Relaxed structures: InHfTi2N4

Shear strain was applied to InHfTi2N4 between [001] and [010]. The strain is the decrease of the right angle between them, in hundredths of a radian. Indices refer to the conventional cell of the ordered crystal (P2/m). On the hexagonal axes of the simpler crystal in which In and Hf aren't told apart, [010] is of the type <11-20>. Only the atoms relaxed in the strained cells.

InHfTi2N4 (P2/m), +2.25% shear strain between [001] and [010], relaxed in r2SCAN (VASP):
{"group": "P-1", "cell": {"a": 3.127, "b": 5.429, "c": 5.456, "alpha": 70.28, "beta": 88.71, "gamma": 89.57}, "sites": [["Hf", "1e", 0.5, 0.5, 0], ["In", "1a", 0, 0, 0], ["N", "2i", 0.0008, 0.7481, 0.7419], ["N", "2i", 0.4997, 0.2583, 0.7389], ["Ti", "1f", 0.5, 0, 0.5], ["Ti", "1g", 0, 0.5, 0.5]]}

InHfTi2N4 (P2/m), +2.25% shear strain between [001] and [010], relaxed in PBEsol (VASP):
{"group": "P-1", "cell": {"a": 3.105, "b": 5.389, "c": 5.43, "alpha": 70.33, "beta": 88.71, "gamma": 89.57}, "sites": [["Hf", "1e", 0.5, 0.5, 0], ["In", "1a", 0, 0, 0], ["N", "2i", 0.0005, 0.7492, 0.7386], ["N", "2i", 0.4994, 0.2585, 0.7365], ["Ti", "1f", 0.5, 0, 0.5], ["Ti", "1g", 0, 0.5, 0.5]]}

InHfTi2N4 (P2/m), +4.5% shear strain between [001] and [010], relaxed in r2SCAN (VASP):
{"group": "P-1", "cell": {"a": 3.127, "b": 5.429, "c": 5.457, "alpha": 70.27, "beta": 87.42, "gamma": 89.13}, "sites": [["Hf", "1e", 0.5, 0.5, 0], ["In", "1a", 0, 0, 0], ["N", "2i", 0.0016, 0.7483, 0.7418], ["N", "2i", 0.4993, 0.2586, 0.7387], ["Ti", "1f", 0.5, 0, 0.5], ["Ti", "1g", 0, 0.5, 0.5]]}

InHfTi2N4 (P2/m), +4.5% shear strain between [001] and [010], relaxed in PBEsol (VASP):
{"group": "P-1", "cell": {"a": 3.105, "b": 5.389, "c": 5.431, "alpha": 70.32, "beta": 87.42, "gamma": 89.13}, "sites": [["Hf", "1e", 0.5, 0.5, 0], ["In", "1a", 0, 0, 0], ["N", "2i", 0.001, 0.7494, 0.7386], ["N", "2i", 0.4987, 0.2587, 0.7364], ["Ti", "1f", 0.5, 0, 0.5], ["Ti", "1g", 0, 0.5, 0.5]]}

InHfTi2N4 (P2/m), +6.75% shear strain between [001] and [010], relaxed in r2SCAN (VASP):
{"group": "P-1", "cell": {"a": 3.128, "b": 5.429, "c": 5.459, "alpha": 70.27, "beta": 86.13, "gamma": 88.7}, "sites": [["Hf", "1e", 0.5, 0.5, 0], ["In", "1a", 0, 0, 0], ["N", "2i", 0.0024, 0.7486, 0.7418], ["N", "2i", 0.499, 0.2591, 0.7386], ["Ti", "1f", 0.5, 0, 0.5], ["Ti", "1g", 0, 0.5, 0.5]]}

InHfTi2N4 (P2/m), +6.75% shear strain between [001] and [010], relaxed in PBEsol (VASP):
{"group": "P-1", "cell": {"a": 3.106, "b": 5.389, "c": 5.433, "alpha": 70.32, "beta": 86.13, "gamma": 88.7}, "sites": [["Hf", "1e", 0.5, 0.5, 0], ["In", "1a", 0, 0, 0], ["N", "2i", 0.0017, 0.7497, 0.7384], ["N", "2i", 0.498, 0.2592, 0.7362], ["Ti", "1f", 0.5, 0, 0.5], ["Ti", "1g", 0, 0.5, 0.5]]}
